Relaxed structures: CdZnO2

Shear strain was applied to CdZnO2 between [11-20] and [0001]. The strain is the decrease of the right angle between them, in hundredths of a radian. Only the atoms relaxed in the strained cells.

CdZnO2 (R3m), +1.12% shear strain between [11-20] and [0001], relaxed in PBEsol (VASP):
4
Lattice="1.6511 -5.6648 -0.9716 -0.0318 -5.6742 1.9432 -1.7147 -5.6836 -0.9716" pbc="T T T"
Zn 1.648 -5.67 -0.972
O -0.071 -10.761 0
Cd -0.035 -8.569 0
O -0.01 -1.943 0

CdZnO2 (R3m), +2.25% shear strain between [11-20] and [0001], relaxed in PBEsol (VASP):
4
Lattice="1.619 -5.6553 -0.9716 -0.0639 -5.6742 1.9432 -1.7468 -5.6931 -0.9716" pbc="T T T"
Zn 1.611 -5.661 -0.971
O -0.144 -10.761 0.001
Cd -0.07 -8.569 -0.001
O -0.019 -1.943 0

CdZnO2 (R3m), +3.38% shear strain between [11-20] and [0001], relaxed in PBEsol (VASP):
4
Lattice="1.5869 -5.6458 -0.9716 -0.096 -5.6742 1.9432 -1.7789 -5.7026 -0.9716" pbc="T T T"
Zn 1.575 -5.651 -0.97
O -0.216 -10.76 0.001
Cd -0.105 -8.57 -0.002
O -0.028 -1.943 -0.001
